Relaxed structures: YZn2Ga

In YZn2Ga, every Y atom was replaced by Sc, Er or Lu. Each began in the structure of YZn2Ga, and the atoms and the lattice relaxed within its symmetry.

ScZn2Ga (Cmcm), relaxed in PBEsol (VASP):
{"group": "Cmcm", "cell": {"a": 4.158, "b": 9.75, "c": 6.388}, "sites": [["Ga", "4c", 0, 0.203, 0.25], ["Sc", "4c", 0, 0.0883, 0.75], ["Zn", "8f", 0, 0.3792, 0.5529]]}

LuZn2Ga (Cmcm), relaxed in PBEsol (VASP):
{"group": "Cmcm", "cell": {"a": 4.254, "b": 9.944, "c": 6.451}, "sites": [["Ga", "4c", 0, 0.2023, 0.25], ["Lu", "4c", 0, 0.0904, 0.75], ["Zn", "8f", 0, 0.3801, 0.555]]}

ScZn2Ga (Cmcm), held on the lattice of YZn2Ga, relaxed in r2SCAN (VASP):
{"group": "Cmcm", "cell": {"a": 4.351, "b": 10.193, "c": 6.565}, "sites": [["Ga", "4c", 0, 0.2019, 0.25], ["Sc", "4c", 0, 0.0895, 0.75], ["Zn", "8f", 0, 0.3802, 0.5531]]}

ScZn2Ga (Cmcm), held on the lattice of YZn2Ga, relaxed in PBEsol (VASP):
{"group": "Cmcm", "cell": {"a": 4.33, "b": 10.1, "c": 6.488}, "sites": [["Ga", "4c", 0, 0.2011, 0.25], ["Sc", "4c", 0, 0.0899, 0.75], ["Zn", "8f", 0, 0.3802, 0.5523]]}
